Relaxed structures: FeCo2In

Films of FeCo2In with (110) faces were cut to different thicknesses. Each has the bulk's composition, and bare surfaces. The in-plane lattice was held at the bulk's, and all atoms relaxed.

The (110) surface of FeCo2In (Fm-3m), 4.2 Å film, spin-polarized, relaxed in PBEsol (VASP):
8
Lattice="4.1598 0 0 0 5.8829 0 0 0 15.0802" pbc="T T F"
In 2.08 0 6.054
Co 0 1.625 6.71
Fe 2.08 2.941 6.725
Co 0 4.258 6.71
Fe 0 0 8.355
Co 2.08 1.316 8.371
Co 2.08 4.567 8.371
In 0 2.941 9.026

The (110) surface of FeCo2In (Fm-3m), 6.2 Å film, spin-polarized, relaxed in PBEsol (VASP):
12
Lattice="4.1598 0 0 0 5.8829 0 0 0 17.1604" pbc="T T F"
In 2.08 0 6.137
Co 0 1.442 6.613
Co 0 4.44 6.613
Fe 2.08 2.941 6.707
Fe 0 0 8.58
Co 2.08 1.348 8.58
In 0 2.941 8.58
Co 2.08 4.534 8.58
Co 0 1.442 10.548
Fe 2.08 2.941 10.453
Co 0 4.44 10.548
In 2.08 0 11.024
